Relaxed structures: Cd3HfRh8

In Cd3HfRh8, every Cd atom was replaced by Zn, Ag or In. Each began in the structure of Cd3HfRh8, and the atoms and the lattice relaxed within its symmetry.

Cd3HfRh8 (P3m1), relaxed in BEEF-vdW (VASP):
{"group": "P3m1", "cell": {"a": 5.218, "c": 8.518}, "sites": [["Cd", "1a", 0, 0, 0.3619], ["Cd", "1a", 0, 0, 0.9987], ["Cd", "1b", "1/3", "2/3", 0.4858], ["Hf", "1b", "1/3", "2/3", 0.8563], ["Rh", "1c", "2/3", "1/3", 0.4326], ["Rh", "1c", "2/3", "1/3", 0.9319], ["Rh", "3d", 0.0077, 0.5038, 0.1758], ["Rh", "3d", 0.3255, 0.1627, 0.6844]]}

Cd3HfRh8 (P3m1), relaxed in r2SCAN+SOC (our DFT code):
{"group": "P3m1", "cell": {"a": 5.145, "c": 8.406}, "sites": [["Cd", "1a", 0, 0, 0.0002], ["Cd", "1a", 0, 0, 0.3616], ["Cd", "1b", "1/3", "2/3", 0.4846], ["Hf", "1b", "1/3", "2/3", 0.8551], ["Rh", "1c", "2/3", "1/3", 0.4329], ["Rh", "1c", "2/3", "1/3", 0.9324], ["Rh", "3d", 0.0077, 0.5038, 0.1769], ["Rh", "3d", 0.3251, 0.1626, 0.6834]]}

Cd3HfRh8 (P3m1), relaxed in HSE06 (our DFT code):
{"group": "P3m1", "cell": {"a": 5.127, "c": 8.405}, "sites": [["Cd", "1a", 0, 0, 0.0008], ["Cd", "1a", 0, 0, 0.3614], ["Cd", "1b", "1/3", "2/3", 0.4839], ["Hf", "1b", "1/3", "2/3", 0.8535], ["Rh", "1c", "2/3", "1/3", 0.4336], ["Rh", "1c", "2/3", "1/3", 0.9328], ["Rh", "3d", 0.0081, 0.5041, 0.177], ["Rh", "3d", 0.3248, 0.1624, 0.6835]]}

Cd3HfRh8 (P3m1), relaxed in BLYP (SIESTA):
{"group": "P3m1", "cell": {"a": 5.277, "c": 8.611}, "sites": [["Cd", "1a", 0, 0, 0.0003], ["Cd", "1a", 0, 0, 0.3617], ["Cd", "1b", "1/3", "2/3", 0.4839], ["Hf", "1b", "1/3", "2/3", 0.8537], ["Rh", "1c", "2/3", "1/3", 0.4332], ["Rh", "1c", "2/3", "1/3", 0.9324], ["Rh", "3d", 0.0084, 0.5042, 0.176], ["Rh", "3d", 0.3248, 0.1624, 0.6848]]}

Zn3HfRh8 (P3m1), unstable to distortion according to a learned potential, relaxed in PBEsol (our DFT code):
{"group": "P3m1", "cell": {"a": 5.043, "c": 8.185}, "sites": [["Hf", "1b", "1/3", "2/3", 0.8549], ["Rh", "1c", "2/3", "1/3", 0.4328], ["Rh", "1c", "2/3", "1/3", 0.9329], ["Rh", "3d", 0.0086, 0.5043, 0.1809], ["Rh", "3d", 0.3236, 0.1618, 0.6803], ["Zn", "1a", 0, 0, 0.0091], ["Zn", "1a", 0, 0, 0.3532], ["Zn", "1b", "1/3", "2/3", 0.4814]]}

Zn3HfRh8 (P3m1), unstable to distortion according to a learned potential, relaxed in BEEF-vdW (VASP):
{"group": "P3m1", "cell": {"a": 5.136, "c": 8.34}, "sites": [["Hf", "1b", "1/3", "2/3", 0.8555], ["Rh", "1c", "2/3", "1/3", 0.4337], ["Rh", "1c", "2/3", "1/3", 0.9333], ["Rh", "3d", 0.0088, 0.5044, 0.1804], ["Rh", "3d", 0.3236, 0.1618, 0.6819], ["Zn", "1a", 0, 0, 0.0047], ["Zn", "1a", 0, 0, 0.3512], ["Zn", "1b", "1/3", "2/3", 0.4823]]}

Zn3HfRh8 (P3m1), unstable to distortion according to a learned potential, relaxed in r2SCAN+SOC (our DFT code):
{"group": "P3m1", "cell": {"a": 5.065, "c": 8.235}, "sites": [["Hf", "1b", "1/3", "2/3", 0.8547], ["Rh", "1c", "2/3", "1/3", 0.4336], ["Rh", "1c", "2/3", "1/3", 0.9335], ["Rh", "3d", 0.0087, 0.5044, 0.1811], ["Rh", "3d", 0.3233, 0.1617, 0.6806], ["Zn", "1a", 0, 0, 0.0095], ["Zn", "1a", 0, 0, 0.3503], ["Zn", "1b", "1/3", "2/3", 0.481]]}

Zn3HfRh8 (P3m1), unstable to distortion according to a learned potential, relaxed in HSE06 (our DFT code):
{"group": "P3m1", "cell": {"a": 5.048, "c": 8.251}, "sites": [["Hf", "1b", "1/3", "2/3", 0.8532], ["Rh", "1c", "2/3", "1/3", 0.434], ["Rh", "1c", "2/3", "1/3", 0.9337], ["Rh", "3d", 0.009, 0.5045, 0.1808], ["Rh", "3d", 0.3233, 0.1617, 0.681], ["Zn", "1a", 0, 0, 0.0091], ["Zn", "1a", 0, 0, 0.3523], ["Zn", "1b", "1/3", "2/3", 0.48]]}

Ag3HfRh8 (P3m1), relaxed in PBEsol (our DFT code):
{"group": "P3m1", "cell": {"a": 5.079, "c": 8.252}, "sites": [["Ag", "1a", 0, 0, 0.3622], ["Ag", "1a", 0, 0, 0.999], ["Ag", "1b", "1/3", "2/3", 0.4878], ["Hf", "1b", "1/3", "2/3", 0.858], ["Rh", "1c", "2/3", "1/3", 0.4323], ["Rh", "1c", "2/3", "1/3", 0.9318], ["Rh", "3d", 0.0078, 0.5039, 0.1784], ["Rh", "3d", 0.325, 0.1625, 0.6804]]}

Ag3HfRh8 (P3m1), relaxed in BEEF-vdW (VASP):
{"group": "P3m1", "cell": {"a": 5.179, "c": 8.432}, "sites": [["Ag", "1a", 0, 0, 0.3625], ["Ag", "1a", 0, 0, 0.9976], ["Ag", "1b", "1/3", "2/3", 0.4882], ["Hf", "1b", "1/3", "2/3", 0.8586], ["Rh", "1c", "2/3", "1/3", 0.4326], ["Rh", "1c", "2/3", "1/3", 0.9316], ["Rh", "3d", 0.0078, 0.5039, 0.177], ["Rh", "3d", 0.3252, 0.1626, 0.6818]]}

Ag3HfRh8 (P3m1), relaxed in r2SCAN+SOC (our DFT code):
{"group": "P3m1", "cell": {"a": 5.108, "c": 8.319}, "sites": [["Ag", "1a", 0, 0, 0.3622], ["Ag", "1a", 0, 0, 0.9988], ["Ag", "1b", "1/3", "2/3", 0.4869], ["Hf", "1b", "1/3", "2/3", 0.8579], ["Rh", "1c", "2/3", "1/3", 0.4329], ["Rh", "1c", "2/3", "1/3", 0.9322], ["Rh", "3d", 0.0078, 0.5039, 0.178], ["Rh", "3d", 0.3248, 0.1624, 0.6809]]}

Ag3HfRh8 (P3m1), relaxed in HSE06 (our DFT code):
{"group": "P3m1", "cell": {"a": 5.089, "c": 8.321}, "sites": [["Ag", "1a", 0, 0, 0.3619], ["Ag", "1a", 0, 0, 0.998], ["Ag", "1b", "1/3", "2/3", 0.486], ["Hf", "1b", "1/3", "2/3", 0.8597], ["Rh", "1c", "2/3", "1/3", 0.4344], ["Rh", "1c", "2/3", "1/3", 0.9325], ["Rh", "3d", 0.0073, 0.5036, 0.1778], ["Rh", "3d", 0.3245, 0.1623, 0.6806]]}

In3HfRh8 (P3m1), unstable to distortion according to a learned potential, relaxed in PBEsol (our DFT code):
{"group": "P3m1", "cell": {"a": 5.17, "c": 8.299}, "sites": [["Hf", "1b", "1/3", "2/3", 0.8486], ["In", "1a", 0, 0, 0.3669], ["In", "1a", 0, 0, 0.9952], ["In", "1b", "1/3", "2/3", 0.4896], ["Rh", "1c", "2/3", "1/3", 0.432], ["Rh", "1c", "2/3", "1/3", 0.9305], ["Rh", "3d", 0.007, 0.5035, 0.1778], ["Rh", "3d", 0.3262, 0.1631, 0.6838]]}

In3HfRh8 (P3m1), unstable to distortion according to a learned potential, relaxed in BEEF-vdW (VASP):
{"group": "P3m1", "cell": {"a": 5.266, "c": 8.461}, "sites": [["Hf", "1b", "1/3", "2/3", 0.8485], ["In", "1a", 0, 0, 0.3664], ["In", "1a", 0, 0, 0.9946], ["In", "1b", "1/3", "2/3", 0.4901], ["Rh", "1c", "2/3", "1/3", 0.4321], ["Rh", "1c", "2/3", "1/3", 0.9306], ["Rh", "3d", 0.0073, 0.5036, 0.1768], ["Rh", "3d", 0.3263, 0.1632, 0.685]]}

In3HfRh8 (P3m1), unstable to distortion according to a learned potential, relaxed in r2SCAN+SOC (our DFT code):
{"group": "P3m1", "cell": {"a": 5.196, "c": 8.341}, "sites": [["Hf", "1b", "1/3", "2/3", 0.8477], ["In", "1a", 0, 0, 0.3659], ["In", "1a", 0, 0, 0.9955], ["In", "1b", "1/3", "2/3", 0.4896], ["Rh", "1c", "2/3", "1/3", 0.4322], ["Rh", "1c", "2/3", "1/3", 0.9308], ["Rh", "3d", 0.0074, 0.5037, 0.1781], ["Rh", "3d", 0.3259, 0.163, 0.6838]]}

In3HfRh8 (P3m1), unstable to distortion according to a learned potential, relaxed in HSE06 (our DFT code):
{"group": "P3m1", "cell": {"a": 5.187, "c": 8.303}, "sites": [["Hf", "1b", "1/3", "2/3", 0.8433], ["In", "1a", 0, 0, 0.3652], ["In", "1a", 0, 0, 0.9973], ["In", "1b", "1/3", "2/3", 0.4893], ["Rh", "1c", "2/3", "1/3", 0.4325], ["Rh", "1c", "2/3", "1/3", 0.9312], ["Rh", "3d", 0.0086, 0.5043, 0.1789], ["Rh", "3d", 0.3251, 0.1625, 0.684]]}

In3HfRh8 (P3m1), unstable to distortion according to a learned potential, relaxed in BLYP (SIESTA):
{"group": "P3m1", "cell": {"a": 5.347, "c": 8.57}, "sites": [["Hf", "1b", "1/3", "2/3", 0.8434], ["In", "1a", 0, 0, 0.3683], ["In", "1a", 0, 0, 0.9964], ["In", "1b", "1/3", "2/3", 0.4877], ["Rh", "1c", "2/3", "1/3", 0.4324], ["Rh", "1c", "2/3", "1/3", 0.9313], ["Rh", "3d", 0.0079, 0.504, 0.1762], ["Rh", "3d", 0.3259, 0.163, 0.6865]]}

In3HfRh8 (P3m1), held on the lattice of Cd3HfRh8, relaxed in r2SCAN (our DFT code):
{"group": "P3m1", "cell": {"a": 5.145, "c": 8.406}, "sites": [["Hf", "1b", "1/3", "2/3", 0.8479], ["In", "1a", 0, 0, 0.3649], ["In", "1a", 0, 0, 0.9958], ["In", "1b", "1/3", "2/3", 0.4903], ["Rh", "1c", "2/3", "1/3", 0.4323], ["Rh", "1c", "2/3", "1/3", 0.9308], ["Rh", "3d", 0.0067, 0.5033, 0.178], ["Rh", "3d", 0.3264, 0.1632, 0.6839]]}

In3HfRh8 (P3m1), held on the lattice of Cd3HfRh8, relaxed in PBEsol (our DFT code):
{"group": "P3m1", "cell": {"a": 5.118, "c": 8.348}, "sites": [["Hf", "1b", "1/3", "2/3", 0.8489], ["In", "1a", 0, 0, 0.366], ["In", "1a", 0, 0, 0.9954], ["In", "1b", "1/3", "2/3", 0.4903], ["Rh", "1c", "2/3", "1/3", 0.432], ["Rh", "1c", "2/3", "1/3", 0.9305], ["Rh", "3d", 0.0065, 0.5033, 0.1779], ["Rh", "3d", 0.3266, 0.1633, 0.6837]]}

In3HfRh8 (P3m1), held on the lattice of Cd3HfRh8, relaxed in BEEF-vdW (VASP):
{"group": "P3m1", "cell": {"a": 5.218, "c": 8.519}, "sites": [["Hf", "1b", "1/3", "2/3", 0.8486], ["In", "1a", 0, 0, 0.3654], ["In", "1a", 0, 0, 0.9947], ["In", "1b", "1/3", "2/3", 0.4908], ["Rh", "1c", "2/3", "1/3", 0.4321], ["Rh", "1c", "2/3", "1/3", 0.9306], ["Rh", "3d", 0.0067, 0.5033, 0.1768], ["Rh", "3d", 0.3268, 0.1634, 0.685]]}

In3HfRh8 (P3m1), held on the lattice of Cd3HfRh8, relaxed in r2SCAN+SOC (our DFT code):
{"group": "P3m1", "cell": {"a": 5.145, "c": 8.406}, "sites": [["Hf", "1b", "1/3", "2/3", 0.8479], ["In", "1a", 0, 0, 0.3649], ["In", "1a", 0, 0, 0.9957], ["In", "1b", "1/3", "2/3", 0.4903], ["Rh", "1c", "2/3", "1/3", 0.4323], ["Rh", "1c", "2/3", "1/3", 0.9308], ["Rh", "3d", 0.0067, 0.5034, 0.178], ["Rh", "3d", 0.3265, 0.1632, 0.6839]]}

In3HfRh8 (P3m1), held on the lattice of Cd3HfRh8, relaxed in HSE06 (our DFT code):
{"group": "P3m1", "cell": {"a": 5.127, "c": 8.405}, "sites": [["Hf", "1b", "1/3", "2/3", 0.8425], ["In", "1a", 0, 0, 0.364], ["In", "1a", 0, 0, 0.9977], ["In", "1b", "1/3", "2/3", 0.4905], ["Rh", "1c", "2/3", "1/3", 0.4322], ["Rh", "1c", "2/3", "1/3", 0.9314], ["Rh", "3d", 0.0081, 0.504, 0.1789], ["Rh", "3d", 0.3258, 0.1629, 0.6842]]}
